Trigonal Ti5C4O from first principles

The starting structure is a calculated one, made by putting other elements into a structure from the Materials Project or the Crystallography Open Database and relaxing it with the learned potential PET-OMat.

Method
r2SCAN: meta-GGA DFT, gave the structure
HSE06: hybrid DFT, relaxed for itself
PBEsol: plane-wave DFT, relaxed for itself

Computing times, on virtual CPUs of a shared AMD EPYC server
Method | k-points | One run
r2SCAN | 12×12×12 | 86 s on 1 CPU
PBEsol | 12×12×12 | 50 s on 1 CPU
r2SCAN+D3(BJ) | 12×12×12 | 53 s on 1 CPU
HSE06 | 11×11×11 | 60 s on 16 CPUs
HISS | 11×11×11 | 30 s on 16 CPUs
One run is the wall time to compute the 10-atom cell from scratch, at fixed geometry with those k-points, plus any analysis of its bands, orbitals and charges, which differs between methods.

The formation energy's elemental references include diamond-cubic C. HSE06 tends to make a metal's bands too wide and its moments too large, so a GGA is often nearer to measurement. The density of states is a broadened average over interpolated bands, and can be 20% or more from the value at the Fermi level itself.

Structure
The crystal is trigonal (R-3m). Its primitive cell in JSON:
{"lattice_angstrom": [[1.5292, 2.6486, 0.0], [-1.5292, 2.6486, 0.0], [0.0, -1.7657, 12.4762]], "species": ["C", "C", "C", "C", "O", "Ti", "Ti", "Ti", "Ti", "Ti"], "fractional": [[0.1011, 0.1011, 0.3034], [0.8989, 0.8989, 0.6966], [0.2999, 0.2999, 0.8997], [0.7001, 0.7001, 0.1003], [0.5, 0.5, 0.5], [0.0, 0.0, 0.0], [0.2032, 0.2032, 0.6095], [0.7968, 0.7968, 0.3905], [0.3987, 0.3987, 0.1962], [0.6013, 0.6013, 0.8038]]}

Stability
At 0 K, PBEsol finds no imaginary vibration at the zone centre.

Properties
Method | Formation energy (eV/atom) | Volume per atom (Å³) | Bulk modulus (GPa) | Density of states at E_F (states/eV per atom)
r2SCAN | −1.422 | 10.11 | 248 | 0.40
HSE06 | −1.367 | 9.95 | n/a | 0.31
PBEsol | −1.307 | 9.87 | 253 | 0.39

It has no band gap in r2SCAN, and the states at the Fermi level are mainly Ti d. It has none in HSE06 or HISS either.